Crystal record: YFe4P12 (Im-3)

The starting structure is a calculated one from the Materials Cloud three-dimensional crystals database, as copied in the data set Massive Atomic Diversity.

Method
The geometry is from r2SCAN (our DFT code, 500 eV cutoff) under symmetry constraints. Values from PBEsol (our DFT code), the machine-learned potential MACE-MPA-0 and the hybrid HSE06 (our DFT code) follow a separate relaxation.

Computing times, on virtual CPUs of a shared AMD EPYC server
Method | k-points | One run
r2SCAN (our DFT code) | 6×6×6 | 41 s on 1 CPU
r2SCAN (VASP) | 6×6×6 | not given
PBEsol (our DFT code) | 6×6×6 | 28 s on 1 CPU
r2SCAN+rVV10 (our DFT code) | 6×6×6 | 24 s on 1 CPU
HSE06 (our DFT code) | 6×6×6 | 82 s on 8 CPUs
MACE-MPA-0 | n/a | under 1 s on 1 CPU
One run is the wall time to compute the 17-atom cell from scratch, at fixed geometry with those k-points, plus any analysis of its bands, orbitals and charges, which differs between methods.

The properties listed below are for a state with no moment on Fe. The formation energy's elemental references include orthorhombic P. HSE06 tends to make a metal's bands too wide and its moments too large, so a GGA is often nearer to measurement. The density of states is a broadened average over interpolated bands, and can be 20% or more from the value at the Fermi level itself.

Structure
Cubic, Im-3 (No. 204), with a = 7.757 Å
P 24g (0, 0.352, 0.150)
Fe 8c (1/4, 1/4, 1/4)
Y 2a (0, 0, 0)

Properties
Property | r2SCAN | PBEsol | MACE-MPA-0 | HSE06
Formation energy (eV/atom) | −0.539 | −0.743 | −0.597 | −0.425
Bulk modulus (GPa) | n/a | 175 | 178 | 171
Density of states within 0.4 eV of E_F (states/eV per atom) | 0.52 | 0.49 | n/a | 0.17
Shear modulus (GPa) | n/a | 122 | 114 | 127

Experiment
The measured lattice constant a is 7.7896 Å (quoted by Kawamura et al., 2015; the middle of 3 reports), while r2SCAN gives 7.757 Å.

Stability
At 0 K, PBEsol finds no imaginary vibration at the zone centre.